Relaxed structures: InGaS2

Sheets with different numbers of (0001) layers were taken from layered InGaS2, stacked as in the bulk. Each sheet stands free in vacuum, and its atoms and in-plane lattice relaxed.

A sheet of InGaS2 (P-3m1), 2 layers, relaxed in PBE+D3(BJ) (GPAW):
8
Lattice="3.7262 0 0 -1.8631 3.227 0 0 0 25.8677" pbc="T T F"
S 1.863 1.076 6.481
Ga 0 2.151 7.534
In 0 2.151 10.155
S 1.863 1.076 11.424
S 0 2.151 14.435
Ga 1.863 1.076 15.483
In 1.863 1.076 18.104
S 0 2.151 19.378

A sheet of InGaS2 (P-3m1), 3 layers, relaxed in PBE+D3(BJ) (GPAW):
12
Lattice="3.7271 0 0 -1.8636 3.2278 0 0 0 33.7611" pbc="T T F"
S 1.864 1.076 6.489
Ga 0 2.152 7.542
In 0 2.152 10.163
S 1.864 1.076 11.431
S 0 2.152 14.432
Ga 1.864 1.076 15.478
In 1.864 1.076 18.098
S 0 2.152 19.365
S 1.864 1.076 22.33
In 0 2.152 23.597
Ga 0 2.152 26.219
S 1.864 1.076 27.271
